Relaxed structures: Ti2FeCoSb2

One point defect at a time was put into Ti2FeCoSb2: Fe vacancy; Sb vacancy; C interstitial. The perfect cell has 24 atoms. Its lattice was held, and the atoms relaxed.

Ti2FeCoSb2 (I-42d), spin-polarized, relaxed in r2SCAN:
{"group": "I-42d", "cell": {"a": 5.916, "c": 11.821}, "sites": [["Co", "4b", 0, 0, 0.5], ["Fe", "4a", 0, 0, 0], ["Sb", "8d", 0.2498, 0.75, 0.125], ["Ti", "8d", 0.2433, 0.25, 0.625]]}

A neutral Fe vacancy in Ti2FeCoSb2 (I-42d), 24-atom cell, spin-polarized, relaxed in r2SCAN:
23
Lattice="-2.9578 2.9578 5.9104 2.9578 -2.9578 5.9104 5.9157 5.9157 0" pbc="T T T"
Sb 1.484 1.476 1.49
Sb 4.446 4.439 1.464
Co 2.958 0 3.005
Ti 1.454 1.458 4.41
Sb 4.437 1.49 4.432
Sb 1.482 4.44 4.437
Ti 4.467 4.44 4.397
Sb 7.394 4.426 4.432
Sb 4.434 7.391 4.437
Fe 2.971 -2.929 5.912
Co 0.027 -0.02 5.912
Co 5.889 0.02 5.912
Fe 2.944 2.929 5.912
Ti 1.462 -1.45 7.417
Sb 1.474 1.482 7.4
Ti 4.453 1.45 7.417
Sb 4.428 4.435 7.374
Ti 1.478 4.47 7.417
Ti 4.438 7.362 7.417
Co 5.916 2.958 8.818
Fe 2.958 5.916 8.858
Ti 1.504 1.5 10.32
Ti 4.406 4.434 10.307

A neutral Fe vacancy in Ti2FeCoSb2 (I-42d), 24-atom cell, spin-polarized, relaxed in PBEsol:
23
Lattice="-2.9209 2.9209 5.8471 2.9209 -2.9209 5.8471 5.8418 5.8418 0" pbc="T T T"
Sb 4.395 4.382 1.445
Sb 1.46 1.465 1.483
Co 2.921 0 2.966
Sb -1.459 1.464 4.384
Ti 1.457 1.458 4.388
Sb 4.385 1.474 4.384
Sb 1.459 4.378 4.384
Ti 4.392 4.371 4.364
Sb 7.298 4.368 4.384
Fe 2.936 -2.887 5.849
Co 0.024 -0.009 5.848
Co 5.818 0.009 5.848
Fe 2.906 2.887 5.849
Ti 1.459 -1.458 7.313
Sb 1.461 1.456 7.33
Ti 4.382 1.458 7.313
Ti 1.471 4.394 7.322
Sb 4.368 4.381 7.292
Ti 4.371 7.289 7.322
Co 5.842 2.921 8.729
Fe 2.921 5.842 8.761
Ti 1.464 1.462 10.236
Ti 4.371 4.392 10.211

A neutral Sb vacancy in Ti2FeCoSb2 (I-42d), 24-atom cell, spin-polarized, relaxed in r2SCAN (doubtful):
23
Lattice="-2.9578 2.9578 5.9104 2.9578 -2.9578 5.9104 5.9157 5.9157 0" pbc="T T T"
Fe 5.922 5.897 0.046
Sb 4.466 4.375 1.437
Sb 1.45 1.483 1.564
Fe 0.529 3.351 3.443
Ti 4.484 4.486 4.338
Sb 4.393 1.502 4.397
Sb 7.388 4.323 4.449
Ti 1.485 1.283 4.467
Sb -1.442 1.508 4.467
Fe 2.514 3.274 5.456
Co 5.87 -0.039 5.909
Co 5.951 5.852 5.948
Ti 4.508 1.499 7.286
Sb 4.341 4.41 7.297
Ti -1.431 1.449 7.415
Sb 1.557 1.501 7.417
Ti 1.375 4.442 7.399
Ti 7.355 4.396 7.415
Co 5.921 2.918 8.787
Co -0.013 2.891 8.885
Fe 2.959 5.863 8.851
Ti 4.426 4.278 10.309
Ti 1.414 1.531 10.434

A neutral Sb vacancy in Ti2FeCoSb2 (I-42d), 24-atom cell, spin-polarized, relaxed in PBEsol:
23
Lattice="-2.9209 2.9209 5.8471 2.9209 -2.9209 5.8471 5.8418 5.8418 0" pbc="T T T"
Fe 0.004 0.005 0.053
Sb 4.426 4.319 1.423
Sb 1.44 1.46 1.547
Co 2.88 5.745 2.896
Fe 0.551 3.313 3.407
Ti 4.423 4.397 4.299
Ti 1.469 1.328 4.417
Sb -1.435 1.487 4.432
Sb 4.344 1.491 4.35
Sb 7.304 4.28 4.398
Fe 2.391 3.327 5.288
Co -0.027 5.794 5.839
Co 5.878 5.781 5.892
Ti 4.451 1.434 7.24
Sb 4.288 4.341 7.234
Sb 1.544 1.474 7.337
Ti 7.268 4.31 7.33
Ti 1.396 4.377 7.302
Ti 4.404 7.263 7.347
Co 0.007 2.862 8.789
Fe 2.92 5.788 8.761
Ti 4.367 4.281 10.195
Ti 1.426 1.476 10.321

A neutral C interstitial in Ti2FeCoSb2 (I-42d), 24-atom cell, spin-polarized, relaxed in r2SCAN:
25
Lattice="-2.9578 2.9578 5.9104 2.9578 -2.9578 5.9104 5.9157 5.9157 0" pbc="T T T"
Sb 1.416 1.517 1.42
Sb 4.47 4.435 1.526
Co 3.005 0.137 2.868
Co 2.979 5.884 2.961
Fe 6.156 3.074 3.177
Sb 4.456 1.544 4.435
Sb -1.486 1.551 4.424
Ti 1.477 1.719 4.401
Sb 1.476 4.363 4.407
Sb 1.487 -0.884 4.453
C 7.368 3.006 4.457
Ti 4.412 4.493 4.508
Fe 8.634 3.052 5.709
Fe 2.981 3.029 5.909
Co 0.015 5.87 5.901
Co -0.089 0.139 5.993
Ti 1.437 -1.425 7.427
Ti -1.453 1.535 7.378
Sb 1.493 1.547 7.367
Ti 4.421 1.499 7.37
Ti 1.499 4.455 7.362
Sb 4.44 4.467 7.417
Fe 2.923 0.048 8.842
Ti 1.504 1.543 10.268
Ti 4.489 4.029 10.392

A neutral C interstitial in Ti2FeCoSb2 (I-42d), 24-atom cell, spin-polarized, relaxed in PBEsol:
25
Lattice="-2.9209 2.9209 5.8471 2.9209 -2.9209 5.8471 5.8418 5.8418 0" pbc="T T T"
Sb 1.393 1.495 1.4
Sb 4.42 4.367 1.514
Co 2.951 5.813 2.918
Fe 6.057 3.037 3.144
Sb 1.496 -0.871 4.387
Sb -1.477 1.541 4.372
Sb 4.399 1.519 4.387
Ti 1.452 1.693 4.352
Sb 1.466 4.305 4.359
C 7.195 2.963 4.491
Ti 4.374 4.444 4.462
Fe 8.525 3.014 5.674
Fe 2.958 2.991 5.846
Co 0.014 5.793 5.84
Co -0.085 0.137 5.915
Ti 1.416 -1.414 7.335
Ti -1.443 1.522 7.29
Sb 1.482 1.524 7.277
Ti 4.377 1.482 7.286
Ti 1.489 4.406 7.286
Sb 4.384 4.422 7.346
Fe 2.888 0.047 8.743
Co 0.06 3.061 8.667
Ti 1.493 1.526 10.154
Ti 4.437 3.975 10.268
